Relaxed structures: TiGeSi

Hydrostatic pressure was applied to TiGeSi. The atoms and the lattice relaxed at each pressure.

TiGeSi (Fdd2), at 1.5 GPa, relaxed in PBE (VASP):
{"group": "Fdd2", "cell": {"a": 4.916, "b": 8.672, "c": 8.427}, "sites": [["Ge", "8a", 0, 0, 0.4149], ["Si", "8a", 0, 0, 0.0835], ["Ti", "8a", 0, 0, 0.7516]]}

TiGeSi (Fdd2), at 3 GPa, relaxed in PBE (VASP):
{"group": "Fdd2", "cell": {"a": 4.896, "b": 8.648, "c": 8.39}, "sites": [["Ge", "8a", 0, 0, 0.4149], ["Si", "8a", 0, 0, 0.0835], ["Ti", "8a", 0, 0, 0.7515]]}

TiGeSi (Fdd2), at 4.5 GPa, relaxed in PBE (VASP):
{"group": "Fdd2", "cell": {"a": 4.878, "b": 8.625, "c": 8.355}, "sites": [["Ge", "8a", 0, 0, 0.4149], ["Si", "8a", 0, 0, 0.0836], ["Ti", "8a", 0, 0, 0.7515]]}
